Computed properties of PbSn2MgS4 (P2/m)

PbSn2MgS4 was built from PbSn2HgS4 (P2/m) by replacing Hg by Mg.

Method
r2SCAN: meta-GGA DFT (VASP), gave the structure
PBEsol: plane-wave DFT (VASP), relaxed for itself
PET-OMAD-S: machine-learned potential, relaxed for itself

Computing times, on virtual CPUs of a shared Intel Xeon server
Method | k-points | One run
r2SCAN (VASP) | 5×9×5 | not given
r2SCAN (GPAW) | 5×9×5 | 4.8 min on 8 CPUs
PBEsol (VASP) | 5×9×5 | not given
SCAN+rVV10 (VASP) | 5×9×5 | not given
HSE06 (VASP) | 6×10×6 | not given
PET-OMAD-S | n/a | under 1 s on 1 CPU
One run is the wall time to compute the 8-atom cell from scratch, at fixed geometry with those k-points, plus any analysis of its bands, orbitals and charges, which differs between methods. HSE06 (VASP) takes its exact exchange from every second k-point along each axis.

A machine-learned potential finds that this structure, once disturbed, distorts and gains at least 13 meV per atom. The formation energy's elemental references include the S8 molecule.

Properties
Property | r2SCAN | PBEsol | PET-OMAD-S
Formation energy (eV/atom) | −0.710 | −0.671 | −0.685
Volume per atom (Å³) | 23.54 | 22.86 | 22.77
Bulk modulus (GPa) | n/a | n/a | 62

It has no band gap in r2SCAN. Local-orbital LDA in the program SIESTA disagrees on the formation energy, giving −0.888 eV/atom.

Stability
At 0 K, PET-OMAD-S finds a vibration that is very soft or unstable.

Structure
The crystal is monoclinic (P2/m). Its primitive cell in fractional coordinates:
a, b, c = 7.06, 4.041, 6.99 Å; α, β, γ = 90°, 109.19°, 90°
S 0.2738 0 0.7675
S 0.7262 0 0.2325
S 0.2687 0.5 0.2438
S 0.7313 0.5 0.7562
Sn 0 0.5 0.5
Sn 0.5 0 0.5
Mg 0.5 0.5 0
Pb 0 0 0

Mg has 6 S at 2.72 to 2.75 Å; Sn has 6 S at 2.83 to 3.01 Å; Pb has 6 S at 2.91 Å.